Tetragonal BiSbOS2 from first principles

The starting structure is a calculated one from the Alexandria database (agm004990071).

r2SCAN+D3(BJ): meta-GGA DFT (our DFT code), gave the structure
MACE-MPA-0+D3(BJ): machine-learned potential, relaxed for itself

Computing times, on virtual CPUs of a shared AMD EPYC server
Method | k-points | One run
r2SCAN+D3(BJ) (our DFT code) | 7×7×2 | 42 s on 1 CPU
r2SCAN+D3(BJ) (VASP) | 7×7×2 | not given
r2SCAN+D4 (our DFT code) | 7×7×2 | 22 s on 1 CPU
mTASK (VASP) | 7×7×2 | not given
DD-r2SCANH (VASP) | 4×4×1 | not given
HSE06+D3(BJ) (our DFT code) | 3×3×1 | 29 s on 1 CPU
HSE06+D3(BJ) (VASP) | 3×3×1 | not given
MACE-MPA-0+D3(BJ) | n/a | under 1 s on 1 CPU
One run is the wall time to compute the 10-atom cell from scratch, at fixed geometry with those k-points, plus any analysis of its bands, orbitals and charges, which differs between methods. One run of DD-r2SCANH (VASP) leaves out the run for its permittivity. Semilocal runs correct the energies, forces and stresses of HSE06+D3(BJ) (our DFT code) and HSE06+D3(BJ) (VASP) for a coarse k-mesh, and a single run's time leaves them out.

The formation energy's elemental references include the S8 molecule.

The crystal is tetragonal (P4/nmm). Its primitive cell in extended XYZ format, in Å:
10
Lattice="3.8898 0 0 0 3.8898 0 0 0 13.7031" pbc="T T T"
O 0 0 0
O 1.945 1.945 0
S 1.945 0 5.266
S 0 1.945 8.437
S 1.945 0 11.073
S 0 1.945 2.63
Sb 1.945 0 8.678
Sb 0 1.945 5.026
Bi 1.945 0 1.271
Bi 0 1.945 12.432

Bi has 4 O at 2.32 Å; Sb has 5 S at 2.40 to 2.76 Å.

At 0 K, rVV10 in our DFT code finds it unstable, with imaginary vibration at the zone centre (down to 139i cm⁻¹).

Formation energy (eV/atom): r2SCAN+D3(BJ) gives −0.772, MACE-MPA-0+D3(BJ) gives −0.823